Relaxed structures: LaO2

In LaO2, one O atom in 18 (site 3 of 3) was replaced by N or Cl. All runs used one cell of 27 atoms, in which the atoms and the lattice relaxed.

LaO2 (P-1), relaxed in r2SCAN:
{"group": "P-1", "cell": {"a": 3.95, "b": 6.022, "c": 6.982, "alpha": 65.97, "beta": 75.0, "gamma": 87.77}, "sites": [["La", "1a", 0, 0, 0], ["La", "2i", 0.3623, 0.406, 0.3046], ["O", "2i", 0.1148, 0.9577, 0.5632], ["O", "2i", 0.1579, 0.3855, 0.6797], ["O", "2i", 0.4921, 0.2303, 0.0425]]}

LaO2 (P-1), relaxed in PBEsol:
{"group": "P-1", "cell": {"a": 3.912, "b": 5.971, "c": 6.92, "alpha": 65.96, "beta": 75.0, "gamma": 87.79}, "sites": [["La", "1a", 0, 0, 0], ["La", "2i", 0.3627, 0.4056, 0.3046], ["O", "2i", 0.1147, 0.9579, 0.5644], ["O", "2i", 0.1575, 0.3853, 0.679], ["O", "2i", 0.4912, 0.2308, 0.0409]]}

LaO2 (P-1), relaxed in r2SCAN+rVV10:
{"group": "P-1", "cell": {"a": 3.927, "b": 6.002, "c": 6.958, "alpha": 65.78, "beta": 74.91, "gamma": 87.29}, "sites": [["La", "1a", 0, 0, 0], ["La", "2i", 0.3661, 0.4033, 0.306], ["O", "2i", 0.1168, 0.9554, 0.5631], ["O", "2i", 0.1567, 0.3849, 0.6793], ["O", "2i", 0.4885, 0.2303, 0.0425]]}

Cl substituting for O (site 3 of 3) in LaO2 (P-1), 1 in 18, relaxed in r2SCAN:
27
Lattice="1.6972 -3.189 6.0977 4.1705 6.0944 0.1346 -6.169 2.8564 6.289" pbc="T T T"
O 4.05 4.744 2.017
La 2.022 3.615 2.162
O 0.337 1.9 3.249
O -2.424 1.337 3.576
O 1.595 1.581 3.748
La -0.106 -0.431 4.249
O -2.146 4.289 4.272
O 1.978 4.505 4.325
La -0.14 5.645 4.416
O 3.679 1.234 5.921
O -0.158 1.233 5.985
La -1.988 2.604 5.988
O -0.15 7.338 6.053
La 1.825 2.884 6.166
O -0.13 4.286 6.477
O 3.975 4.303 6.451
Cl -4.189 4.148 6.922
La -0.195 0.073 8.063
O -2.223 1.387 8.079
O 1.706 1.584 8.21
La -0.119 6.218 8.15
O 2.29 4.466 9.072
O -1.754 4.546 9.192
O -0.545 4.247 9.87
O -4.308 1.116 10.324
La -2.377 2.446 10.308
La -0.553 5.462 12.187

Cl substituting for O (site 3 of 3) in LaO2 (P-1), 1 in 18, relaxed in PBEsol:
27
Lattice="1.6819 -3.1679 6.0357 4.126 6.0451 0.1305 -6.1194 2.8415 6.2288" pbc="T T T"
O 4.007 4.703 2
La 1.989 3.584 2.132
O 0.339 1.854 3.166
O -2.387 1.34 3.581
O 1.583 1.573 3.71
La -0.112 -0.427 4.21
O -2.132 4.26 4.228
O 1.945 4.468 4.278
La -0.149 5.606 4.377
O -0.155 1.233 5.926
O 3.635 1.228 5.861
La -1.984 2.588 5.932
O -0.163 7.299 6.002
La 1.798 2.861 6.099
O -0.139 4.26 6.409
O 3.924 4.272 6.382
Cl -4.151 4.135 6.831
La -0.2 0.072 7.987
O -2.21 1.372 8.004
O 1.678 1.574 8.131
La -0.136 6.174 8.074
O 2.279 4.42 8.993
O -1.738 4.471 9.054
O -0.555 4.224 9.783
O -4.282 1.108 10.224
La -2.363 2.427 10.214
La -0.557 5.43 12.073

Cl substituting for O (site 3 of 3) in LaO2 (P-1), 1 in 18, relaxed in r2SCAN+rVV10:
27
Lattice="1.6705 -3.1501 6.0839 4.183 6.0936 0.1511 -6.0711 2.794 6.2601" pbc="T T T"
O 4.081 4.767 2.009
La 2.087 3.581 2.175
O 0.337 1.92 3.274
O -2.402 1.288 3.519
O 1.602 1.561 3.73
La -0.11 -0.43 4.216
O -2.09 4.241 4.243
O 2.001 4.485 4.328
La -0.102 5.609 4.397
O 3.683 1.228 5.946
La -1.964 2.553 5.936
O -0.105 1.215 5.967
O -0.006 7.302 6.032
La 1.84 2.871 6.162
O 3.979 4.308 6.44
O -0.119 4.266 6.475
Cl -4.151 4.09 6.885
La -0.142 0.064 8.033
O -2.161 1.399 8.047
La -0.008 6.166 8.145
O 1.737 1.588 8.198
O 2.303 4.468 9.016
O -1.704 4.714 9.411
O -0.443 4.201 9.84
O -4.212 1.083 10.276
La -2.328 2.463 10.258
La -0.468 5.419 12.125
